Relaxed structures: BaSrTi2O6

Biaxial strain was applied to BaSrTi2O6 in the (001) plane. Positive strain is tensile. The atoms and the rest of the lattice relaxed, so that the only stress is the imposed one.

BaSrTi2O6 (Fm-3m), -0.75% biaxial strain in the (001) plane, relaxed in r2SCAN (VASP):
{"group": "I4/mmm", "cell": {"a": 5.555, "c": 7.955}, "sites": [["Ba", "2a", 0, 0, 0], ["O", "4c", 0, 0.5, 0], ["O", "8f", 0.25, 0.25, 0.25], ["Sr", "2b", 0, 0, 0.5], ["Ti", "4d", 0, 0.5, 0.25]]}

BaSrTi2O6 (Fm-3m), -0.75% biaxial strain in the (001) plane, relaxed in PBEsol (Quantum ESPRESSO):
{"group": "I4/mmm", "cell": {"a": 5.527, "c": 7.915}, "sites": [["Ba", "2a", 0, 0, 0], ["O", "4c", 0, 0.5, 0], ["O", "8f", 0.25, 0.25, 0.25], ["Sr", "2b", 0, 0, 0.5], ["Ti", "4d", 0, 0.5, 0.25]]}

BaSrTi2O6 (Fm-3m), -0.75% biaxial strain in the (001) plane, relaxed in PBE (VASP):
{"group": "I4/mmm", "cell": {"a": 5.59, "c": 8.007}, "sites": [["Ba", "2a", 0, 0, 0], ["O", "4c", 0, 0.5, 0], ["O", "8f", 0.25, 0.25, 0.25], ["Sr", "2b", 0, 0, 0.5], ["Ti", "4d", 0, 0.5, 0.25]]}

BaSrTi2O6 (Fm-3m), +0.75% biaxial strain in the (001) plane, relaxed in r2SCAN (VASP):
{"group": "I4/mmm", "cell": {"a": 5.639, "c": 7.876}, "sites": [["Ba", "2a", 0, 0, 0], ["O", "4c", 0, 0.5, 0], ["O", "8f", 0.25, 0.25, 0.25], ["Sr", "2b", 0, 0, 0.5], ["Ti", "4d", 0, 0.5, 0.25]]}

BaSrTi2O6 (Fm-3m), +0.75% biaxial strain in the (001) plane, relaxed in PBEsol (Quantum ESPRESSO):
{"group": "I4/mmm", "cell": {"a": 5.611, "c": 7.838}, "sites": [["Ba", "2a", 0, 0, 0], ["O", "4c", 0, 0.5, 0], ["O", "8f", 0.25, 0.25, 0.25], ["Sr", "2b", 0, 0, 0.5], ["Ti", "4d", 0, 0.5, 0.25]]}

BaSrTi2O6 (Fm-3m), +0.75% biaxial strain in the (001) plane, relaxed in PBE (VASP):
{"group": "I4/mmm", "cell": {"a": 5.675, "c": 7.926}, "sites": [["Ba", "2a", 0, 0, 0], ["O", "4c", 0, 0.5, 0], ["O", "8f", 0.25, 0.25, 0.25], ["Sr", "2b", 0, 0, 0.5], ["Ti", "4d", 0, 0.5, 0.25]]}

BaSrTi2O6 (Fm-3m), +1.5% biaxial strain in the (001) plane, relaxed in r2SCAN (VASP):
{"group": "I4/mmm", "cell": {"a": 5.681, "c": 7.839}, "sites": [["Ba", "2a", 0, 0, 0], ["O", "4c", 0, 0.5, 0], ["O", "8f", 0.25, 0.25, 0.25], ["Sr", "2b", 0, 0, 0.5], ["Ti", "4d", 0, 0.5, 0.25]]}

BaSrTi2O6 (Fm-3m), +1.5% biaxial strain in the (001) plane, relaxed in PBEsol (Quantum ESPRESSO):
{"group": "I4/mmm", "cell": {"a": 5.653, "c": 7.802}, "sites": [["Ba", "2a", 0, 0, 0], ["O", "4c", 0, 0.5, 0], ["O", "8f", 0.25, 0.25, 0.25], ["Sr", "2b", 0, 0, 0.5], ["Ti", "4d", 0, 0.5, 0.25]]}

BaSrTi2O6 (Fm-3m), +1.5% biaxial strain in the (001) plane, other dimensions held, relaxed in r2SCAN (VASP):
{"group": "I4/mmm", "cell": {"a": 5.681, "c": 7.915}, "sites": [["Ba", "2a", 0, 0, 0], ["O", "4c", 0, 0.5, 0], ["O", "8f", 0.25, 0.25, 0.25], ["Sr", "2b", 0, 0, 0.5], ["Ti", "4d", 0, 0.5, 0.25]]}

BaSrTi2O6 (Fm-3m), +1.5% biaxial strain in the (001) plane, other dimensions held, relaxed in PBEsol (Quantum ESPRESSO):
{"group": "I4/mmm", "cell": {"a": 5.653, "c": 7.876}, "sites": [["Ba", "2a", 0, 0, 0], ["O", "4c", 0, 0.5, 0], ["O", "8f", 0.25, 0.25, 0.25], ["Sr", "2b", 0, 0, 0.5], ["Ti", "4d", 0, 0.5, 0.25]]}

BaSrTi2O6 (Fm-3m), +1.5% biaxial strain in the (001) plane, other dimensions held, relaxed in PBE (VASP):
{"group": "I4/mmm", "cell": {"a": 5.717, "c": 7.966}, "sites": [["Ba", "2a", 0, 0, 0], ["O", "4c", 0, 0.5, 0], ["O", "8f", 0.25, 0.25, 0.25], ["Sr", "2b", 0, 0, 0.5], ["Ti", "4d", 0, 0.5, 0.25]]}
